Relaxed structures: BaNb2V2O11

One point defect at a time was put into BaNb2V2O11: V vacancy; Li interstitial. The perfect cell has 32 atoms. Its lattice was held, and the atoms relaxed.

BaNb2V2O11 (R-3m), relaxed in PBE (VASP):
{"group": "R-3m", "cell": {"a": 5.6, "c": 28.612}, "sites": [["Ba", "3a", 0, 0, 0], ["Nb", "6c", 0, 0, 0.131], ["O", "6c", 0, 0, 0.3411], ["O", "9d", 0, 0.5, 0.5], ["O", "18h", 0.0105, 0.5053, 0.7506], ["V", "6c", 0, 0, 0.3992]]}

A neutral V vacancy in BaNb2V2O11 (R-3m), 32-atom cell, spin-polarized, relaxed in PBE (VASP):
31
Lattice="5.5997 0 0 -2.7998 -4.8494 0 -2.7998 1.6165 -19.0744" pbc="T T T"
O 0 0 -18.975
V 0 0 -17.315
O 0 -1.663 -16.793
O -1.44 0.831 -16.793
O 1.44 0.831 -16.793
Nb 0 -3.233 -15.439
O -4.229 -2.442 -14.409
O -1.37 -2.442 -14.409
O -2.8 0.034 -14.409
Nb -2.8 -1.616 -13.449
O -2.8 -2.894 -11.882
O -1.693 -0.978 -11.882
O 1.693 -0.978 -11.882
Ba 2.8 -1.616 -9.487
O 0 -3.233 -9.26
O 0 0 -9.257
V 0 -3.233 -7.596
O -1.44 -2.402 -7.08
O 1.44 -2.402 -7.08
O 2.8 -0.046 -7.08
Nb 2.8 -1.616 -5.743
O 2.8 -3.234 -4.737
O 1.399 -0.808 -4.737
O 4.201 -0.808 -4.737
Nb 0 0 -3.716
O -1.442 -4.066 -2.391
O 1.442 -4.066 -2.391
O 0 -1.567 -2.391
V 0 -3.233 -1.869
O 0 -3.233 -0.214
Ba 0 0 -0.035

A neutral Li interstitial in BaNb2V2O11 (R-3m), 32-atom cell, spin-polarized, relaxed in PBE (VASP):
{"group": "R-3m", "cell": {"a": 5.6, "c": 57.223}, "sites": [["Ba", "6c", 0, 0, 0.2511], ["Li", "3b", 0, 0, 0.5], ["Nb", "6c", 0, 0, 0.1853], ["Nb", "6c", 0, 0, 0.3156], ["O", "6c", 0, 0, 0.0796], ["O", "6c", 0, 0, 0.4188], ["O", "9d", 0, 0.5, 0.5], ["O", "9e", 0, 0.5, 0], ["O", "18h", 0.0026, 0.5013, 0.8744], ["O", "18h", 0.0102, 0.5051, 0.3748], ["V", "6c", 0, 0, 0.0505], ["V", "6c", 0, 0, 0.4478]]}
